NbW2Co4 (I4mm)

NbW2Co4 was derived from NbW2Mo4 (I4mm; itself made from Mo by substitution) by replacing Mo by Co.

r2SCAN: meta-GGA DFT (VASP), gave the structure
PBEsol: plane-wave DFT (VASP), relaxed for itself
LDA+SOC: plane-wave DFT (VASP), at the r2SCAN geometry

Computing times, on virtual CPUs of a shared Intel Xeon server
Method | k-points | One run
r2SCAN (VASP) | 11×11×11 | not given
PBEsol (VASP) | 11×11×11 | not given
LDA+SOC (VASP) | 11×11×11 | not given
MS-PBEl (VASP) | 11×11×11 | not given
PBEsol+DMFT (w2dynamics) | 12×12×12 | 16 min on 16 CPUs
One run is the wall time to compute the 7-atom cell from scratch, at fixed geometry with those k-points, plus any analysis of its bands, orbitals and charges, which differs between methods. DMFT's k-points and times are for primitive cells, which can have fewer atoms, and one run covers its bands and all the iterations of its loop.

A machine-learned potential finds that this structure, once disturbed, distorts and gains at least 60 meV per atom. r2SCAN tends to overstate a metal's moments. The density of states is a broadened average over interpolated bands, and can be 20% or more from the value at the Fermi level itself. Bulk NbW2Co4 was computed with parallel spins. At its relaxed geometry under PBEsol, the lower of two antiparallel starts ends within 15 meV per magnetic atom, so the true order is left open. That test may not hold for r2SCAN, which finds much larger moments.

The crystal is tetragonal (I4mm). Its primitive cell in POSCAR format:
NbW2Co4
1.0
0 -3.1048 0
-3.1048 0 0
1.5524 -1.5524 -9.7596
Nb Co W
1 4 2
Direct
0.8666 0.1334 0.2669
0.004 0.996 0.9921
0.5656 0.4344 0.8687
0.7083 0.2918 0.5835
0.4413 0.5587 0.1173
0.1352 0.8648 0.7297
0.2791 0.7209 0.4418

Formation energy (eV/atom): r2SCAN gives 0.165, PBEsol gives 0.167
Spin moment per atom (μB): r2SCAN gives 0.96, PBEsol gives 0.52, LDA+SOC gives 0.54
Volume per atom (Å³): r2SCAN gives 13.44, PBEsol gives 12.91
Density of states at E_F (states/eV per atom): r2SCAN gives 0.63, PBEsol gives 1.26, LDA+SOC gives 1.52

It has no band gap in r2SCAN, and the states at the Fermi level are mainly Co d and W d. Dynamical mean-field theory (PBEsol+DMFT in w2dynamics; U = 7.3 eV and J = 0.88 eV on Co d; U = 3 eV and J = 0.48 eV on Nb d) describes the paramagnet at 600 K. Such results depend on U and J. The paramagnet is a metal whose quasiparticles are damped, so its mass enhancement is rough. It has a mass enhancement of 2.5 and unscreened d moments of up to 1.2 μB.

At 0 K, the machine-learned potential PET-OMat-S finds it unstable against strain. In r2SCAN it is unstable against its elements.